Relaxed structures: MgWPt2

In MgWPt2, one Mg atom in 8 was replaced by Ag, Cd or Pb. All runs used one cell of 32 atoms, in which the atoms and the lattice relaxed.

MgWPt2 (P4/mmm), relaxed in r2SCAN+SOC:
{"group": "P4/mmm", "cell": {"a": 2.8, "c": 7.875}, "sites": [["Mg", "1a", 0, 0, 0], ["Pt", "2h", 0.5, 0.5, 0.257], ["W", "1b", 0, 0, 0.5]]}

MgWPt2 (P4/mmm), relaxed in HSE06:
{"group": "P4/mmm", "cell": {"a": 2.793, "c": 7.873}, "sites": [["Mg", "1a", 0, 0, 0], ["Pt", "2h", 0.5, 0.5, 0.257], ["W", "1b", 0, 0, 0.5]]}

Ag substituting for Mg in MgWPt2 (P4/mmm), 1 in 8, relaxed in r2SCAN:
{"group": "I4/mmm", "cell": {"a": 7.927, "c": 15.782}, "sites": [["Ag", "2a", 0, 0, 0], ["Mg", "2b", 0, 0, 0.5], ["Mg", "4c", 0, 0.5, 0], ["Mg", "8h", 0.2446, 0.2446, 0], ["Pt", "16n", 0, 0.2499, 0.3724], ["Pt", "16n", 0, 0.2512, 0.1304], ["W", "4d", 0, 0.5, 0.25], ["W", "4e", 0, 0, 0.2509], ["W", "8f", 0.25, 0.25, 0.25]]}

Ag substituting for Mg in MgWPt2 (P4/mmm), 1 in 8, relaxed in PBEsol:
{"group": "I4/mmm", "cell": {"a": 7.894, "c": 15.75}, "sites": [["Ag", "2a", 0, 0, 0], ["Mg", "2b", 0, 0, 0.5], ["Mg", "4c", 0, 0.5, 0], ["Mg", "8h", 0.2445, 0.2445, 0], ["Pt", "16n", 0, 0.25, 0.3716], ["Pt", "16n", 0, 0.2508, 0.1308], ["W", "4d", 0, 0.5, 0.25], ["W", "4e", 0, 0, 0.2508], ["W", "8f", 0.25, 0.25, 0.25]]}

Ag substituting for Mg in MgWPt2 (P4/mmm), 1 in 8, relaxed in HSE06:
{"group": "I4/mmm", "cell": {"a": 7.896, "c": 15.81}, "sites": [["Ag", "2a", 0, 0, 0], ["Mg", "2b", 0, 0, 0.5], ["Mg", "4c", 0, 0.5, 0], ["Mg", "8h", 0.2447, 0.2447, 0], ["Pt", "16n", 0, 0.2499, 0.372], ["Pt", "16n", 0, 0.2512, 0.1307], ["W", "4d", 0, 0.5, 0.25], ["W", "4e", 0, 0, 0.2507], ["W", "8f", 0.25, 0.25, 0.25]]}

Cd substituting for Mg in MgWPt2 (P4/mmm), 1 in 8, relaxed in r2SCAN:
{"group": "I4/mmm", "cell": {"a": 7.936, "c": 15.803}, "sites": [["Cd", "2a", 0, 0, 0], ["Mg", "2b", 0, 0, 0.5], ["Mg", "4c", 0, 0.5, 0], ["Mg", "8h", 0.2495, 0.2495, 0], ["Pt", "16n", 0, 0.2497, 0.3719], ["Pt", "16n", 0, 0.2516, 0.1301], ["W", "4d", 0, 0.5, 0.25], ["W", "4e", 0, 0, 0.2507], ["W", "8f", 0.25, 0.25, 0.25]]}

Cd substituting for Mg in MgWPt2 (P4/mmm), 1 in 8, relaxed in PBEsol:
{"group": "I4/mmm", "cell": {"a": 7.902, "c": 15.771}, "sites": [["Cd", "2a", 0, 0, 0], ["Mg", "2b", 0, 0, 0.5], ["Mg", "4c", 0, 0.5, 0], ["Mg", "8h", 0.2493, 0.2493, 0], ["Pt", "16n", 0, 0.2498, 0.3712], ["Pt", "16n", 0, 0.2513, 0.1306], ["W", "4d", 0, 0.5, 0.25], ["W", "4e", 0, 0, 0.2506], ["W", "8f", 0.25, 0.25, 0.25]]}

Cd substituting for Mg in MgWPt2 (P4/mmm), 1 in 8, relaxed in HSE06:
{"group": "I4/mmm", "cell": {"a": 7.907, "c": 15.822}, "sites": [["Cd", "2a", 0, 0, 0], ["Mg", "2b", 0, 0, 0.5], ["Mg", "4c", 0, 0.5, 0], ["Mg", "8h", 0.2498, 0.2498, 0], ["Pt", "16n", 0, 0.2498, 0.3715], ["Pt", "16n", 0, 0.2515, 0.1303], ["W", "4d", 0, 0.5, 0.25], ["W", "4e", 0, 0, 0.2506], ["W", "8f", 0.25, 0.25, 0.25]]}

Pb substituting for Mg in MgWPt2 (P4/mmm), 1 in 8, relaxed in r2SCAN:
{"group": "I4/mmm", "cell": {"a": 7.943, "c": 15.939}, "sites": [["Mg", "2b", 0, 0, 0.5], ["Mg", "4c", 0, 0.5, 0], ["Mg", "8h", 0.2446, 0.2446, 0.5], ["Pb", "2a", 0, 0, 0], ["Pt", "16n", 0, 0.2497, 0.3718], ["Pt", "16n", 0, 0.2524, 0.1315], ["W", "4d", 0, 0.5, 0.25], ["W", "4e", 0, 0, 0.2517], ["W", "8f", 0.25, 0.25, 0.25]]}

Pb substituting for Mg in MgWPt2 (P4/mmm), 1 in 8, relaxed in PBEsol:
{"group": "I4/mmm", "cell": {"a": 7.91, "c": 15.908}, "sites": [["Mg", "2b", 0, 0, 0.5], ["Mg", "4c", 0, 0.5, 0], ["Mg", "8h", 0.2445, 0.2445, 0.5], ["Pb", "2a", 0, 0, 0], ["Pt", "16n", 0, 0.2498, 0.3709], ["Pt", "16n", 0, 0.2522, 0.132], ["W", "4d", 0, 0.5, 0.25], ["W", "4e", 0, 0, 0.2515], ["W", "8f", 0.25, 0.25, 0.25]]}

Pb substituting for Mg in MgWPt2 (P4/mmm), 1 in 8, relaxed in r2SCAN+SOC:
{"group": "I4/mmm", "cell": {"a": 7.933, "c": 15.953}, "sites": [["Mg", "2b", 0, 0, 0.5], ["Mg", "4c", 0, 0.5, 0], ["Mg", "8h", 0.2448, 0.2448, 0.5], ["Pb", "2a", 0, 0, 0], ["Pt", "16n", 0, 0.2498, 0.3715], ["Pt", "16n", 0, 0.2525, 0.1317], ["W", "4d", 0, 0.5, 0.25], ["W", "4e", 0, 0, 0.2519], ["W", "8f", 0.25, 0.25, 0.25]]}

Pb substituting for Mg in MgWPt2 (P4/mmm), 1 in 8, relaxed in HSE06:
{"group": "I4/mmm", "cell": {"a": 7.911, "c": 15.941}, "sites": [["Mg", "2b", 0, 0, 0.5], ["Mg", "4c", 0, 0.5, 0], ["Mg", "8h", 0.2441, 0.2441, 0.5], ["Pb", "2a", 0, 0, 0], ["Pt", "16n", 0, 0.2498, 0.3714], ["Pt", "16n", 0, 0.2519, 0.1313], ["W", "4d", 0, 0.5, 0.25], ["W", "4e", 0, 0, 0.2518], ["W", "8f", 0.25, 0.25, 0.25]]}
